Bi3CuGeSe7 (P63)

This crystal was built from La3CuSiSe7 (P63) by replacing La by Bi, then replacing Si by Ge.

How was it computed?
r2SCAN: meta-GGA DFT (VASP), gave the structure
HSE06: hybrid DFT (VASP), at the r2SCAN geometry
PBEsol: plane-wave DFT (VASP), relaxed for itself

Computing times, on virtual CPUs of a shared Intel Xeon server
Method | k-points | One run
r2SCAN (VASP) | 2×2×3 | not given
r2SCAN (GPAW) | 2×2×3 | 22 min on 8 CPUs
PBEsol (VASP) | 2×2×3 | not given
MS-B86bl (VASP) | 2×2×3 | not given
HSE12 (VASP) | 1×1×2 | not given
HSE06 (VASP) | 1×1×2 | not given
One run is the wall time to compute the 24-atom cell from scratch, at fixed geometry with those k-points, plus any analysis of its bands, orbitals and charges, which differs between methods.

Spin-orbit coupling is left out of the properties listed below, though the crystal holds Bi.

Where are the atoms?
data_Bi3CuGeSe7
_symmetry_space_group_name_H-M 'P63'
_symmetry_Int_Tables_number 173
_cell_length_a 10.9
_cell_length_b 10.9
_cell_length_c 6.235
_cell_angle_alpha 90
_cell_angle_beta 90
_cell_angle_gamma 120
loop_
_atom_site_label
_atom_site_fract_x
_atom_site_fract_y
_atom_site_fract_z
Ge1 0.3333 0.6667 0.4366
Cu1 0 0 0.4325
Se1 0.6667 0.3333 0.3054
Se2 0.1685 0.2467 0.4676
Se3 0.1048 0.517 0.2829
Bi1 0.2089 0.3654 0.0542

Cu has 3 Se at 2.39 Å; Ge has 4 Se at 2.30 to 2.39 Å; Bi has 3 Se at 2.82 Å.

What does the calculation predict?
Property | Method and value
Band gap (eV) | r2SCAN gives 1.29, HSE06 gives 1.86, PBEsol gives 0.91
Formation energy (eV/atom) | r2SCAN gives −0.337, PBEsol gives −0.283
Volume per atom (Å³) | r2SCAN gives 26.73, PBEsol gives 24.80
Harmonic-mean electron mass (m_e) | PBEsol gives 0.298
Harmonic-mean hole mass (m_e) | r2SCAN gives 1.73

In r2SCAN the gap is indirect; the valence edge is mainly Se p and Cu d; the conduction edge is mainly Bi p and Se p. In GPAW, r2SCAN gives a harmonic-mean hole mass of 1.57 m_e.

What is known of its stability?
At 0 K, the machine-learned potential MACE-MPA-0 finds no imaginary vibration in a supercell of 48 atoms.